Relaxed structures: HfWN2

Biaxial strain was applied to HfWN2 in the (10-10) plane. Positive strain is tensile. The atoms and the rest of the lattice relaxed, so that the only stress is the imposed one.

HfWN2 (P-3m1), -0.5% biaxial strain in the (10-10) plane, relaxed in PBEsol (VASP):
{"group": "C2/m", "cell": {"a": 5.058, "b": 2.894, "c": 5.806, "beta": 90.05}, "sites": [["Hf", "2c", 0, 0, 0.5], ["N", "4i", 0.1681, 0.5, 0.7587], ["W", "2a", 0, 0, 0]]}

HfWN2 (P-3m1), +0.5% biaxial strain in the (10-10) plane, relaxed in PBEsol (VASP):
{"group": "C2/m", "cell": {"a": 5.018, "b": 2.923, "c": 5.864, "beta": 90.06}, "sites": [["Hf", "2c", 0, 0, 0.5], ["N", "4i", 0.1653, 0.5, 0.2408], ["W", "2a", 0, 0, 0]]}

HfWN2 (P-3m1), +1% biaxial strain in the (10-10) plane, relaxed in PBEsol (VASP):
{"group": "C2/m", "cell": {"a": 5.0, "b": 2.938, "c": 5.893, "beta": 90.11}, "sites": [["Hf", "2c", 0, 0, 0.5], ["N", "4i", 0.1641, 0.5, 0.2405], ["W", "2a", 0, 0, 0]]}

HfWN2 (P-3m1), +1% biaxial strain in the (10-10) plane, other dimensions held, relaxed in PBEsol (VASP):
{"group": "C2/m", "cell": {"a": 5.038, "b": 2.938, "c": 5.893, "beta": 90.0}, "sites": [["Hf", "2c", 0, 0, 0.5], ["N", "4i", 0.1652, 0.5, 0.2405], ["W", "2a", 0, 0, 0]]}
